Relaxed structures: HgS

In HgS, every S atom was replaced by Se or Te. Each began in the structure of HgS, and the atoms and the lattice relaxed within its symmetry.

HgS (P3221), relaxed in PBE+D3(BJ) (GPAW) (doubtful):
{"group": "P3_221", "cell": {"a": 4.132, "c": 9.507}, "sites": [["Hg", "3a", 0, 0.3019, "1/3"], ["S", "3b", 0, 0.4903, "5/6"]]}

HgTe (P3221), relaxed in rVV10 (Quantum ESPRESSO):
{"group": "P3_221", "cell": {"a": 4.639, "c": 10.521}, "sites": [["Hg", "3a", 0, 0.333, "1/3"], ["Te", "3b", 0, 0.4609, "5/6"]]}

HgSe (P3221), held on the lattice of HgS, relaxed in PBE+D3(BJ) (GPAW) (doubtful):
{"group": "P3_221", "cell": {"a": 4.132, "c": 9.507}, "sites": [["Hg", "3a", 0, 0.3388, "1/3"], ["Se", "3b", 0, 0.4389, "5/6"]]}

HgSe (P3221), held on the lattice of HgS, relaxed in r2SCAN+D3(BJ) (VASP):
{"group": "P3_221", "cell": {"a": 4.182, "c": 9.552}, "sites": [["Hg", "3a", 0, 0.3305, "1/3"], ["Se", "3b", 0, 0.4587, "5/6"]]}

HgSe (P3221), held on the lattice of HgS, relaxed in rev-vdW-DF2 (CP2K):
{"group": "P3_221", "cell": {"a": 4.201, "c": 9.566}, "sites": [["Hg", "3a", 0, 0.3377, "1/3"], ["Se", "3b", 0, 0.4411, "5/6"]]}
